Ti5V3C2N2 (Cm)

The starting structure is that of Ti2N (P4_2/mnm), with 1/2 of the N replaced by C and 3/8 of the Ti replaced by V in one ordered arrangement.

How was it computed?
We optimised the atoms and lattice with plane-wave r2SCAN in our DFT code, keeping the symmetry. We then ran the hybrid HSE06 (our DFT code) on the result. For comparison we relaxed it with the machine-learned potential PET-OMat-S.

Computing times, on virtual CPUs of a shared AMD EPYC server
Method | k-points | One run
r2SCAN (our DFT code) | 7×7×5 | 95 s on 1 CPU
r2SCAN (VASP) | 7×7×5 | not given
r2SCAN+rVV10 (our DFT code) | 7×7×5 | 62 s on 1 CPU
HSE06 (our DFT code) | 7×7×5 | 2.4 min on 6 CPUs
PET-OMat-S | n/a | under 1 s on 1 CPU
PBEsol+DMFT (w2dynamics) | 8×8×6 | not given
One run is the wall time to compute the 12-atom cell from scratch, at fixed geometry with those k-points, plus any analysis of its bands, orbitals and charges, which differs between methods. DMFT's k-points and times are for primitive cells, which can have fewer atoms, and one run covers its bands and all the iterations of its loop.

The formation energy's elemental references include diamond-cubic C. HSE06 tends to make a metal's bands too wide and its moments too large, so a GGA is often nearer to measurement. The density of states is a broadened average over interpolated bands, and can be 20% or more from the value at the Fermi level itself.

Where are the atoms?
The crystal is monoclinic (Cm). Its primitive cell in fractional coordinates:
a, b, c = 4.871, 4.871, 6.023 Å; α, β, γ = 90.01°, 90.01°, 89.16°
C 0.5085 0.5085 0.2591
C 0.4973 0.4973 0.7413
N 0.9973 0.9973 0.0031
N 0.997 0.997 0.4964
Ti 0.204 0.204 0.2529
Ti 0.7033 0.2965 0.0014
Ti 0.2965 0.7033 0.0014
Ti 0.1989 0.1989 0.7466
Ti 0.7963 0.7963 0.7471
V 0.8005 0.8005 0.253
V 0.7027 0.2979 0.4989
V 0.2979 0.7027 0.4989

What does the calculation predict?
Method | Formation energy (eV/atom) | Volume per atom (Å³) | Bulk modulus (GPa) | Density of states within 0.4 eV of E_F (states/eV per atom)
r2SCAN | −1.014 | 11.91 | n/a | 0.55
HSE06 | n/a | n/a | n/a | 0.40
PET-OMat-S | −0.924 | 12.08 | 206 | n/a

It has no band gap in r2SCAN, and the states at the Fermi level are mainly Ti d and V d. It has none in HSE06 either. Dynamical mean-field theory (PBEsol+DMFT in w2dynamics; U = 4.6 eV and J = 0.57 eV on Ti d; U = 5.8 eV and J = 0.64 eV on V d; a static U of 6 eV on N p) describes the paramagnet at 600 K. Such results depend on U and J, and some true Mott insulators stay metals. The paramagnet is a Fermi liquid. It has a mass enhancement of 1.2 and no large unscreened d moment.

What is known of its stability?
At 0 K, PBEsol in our DFT code finds a vibration that is very soft or unstable.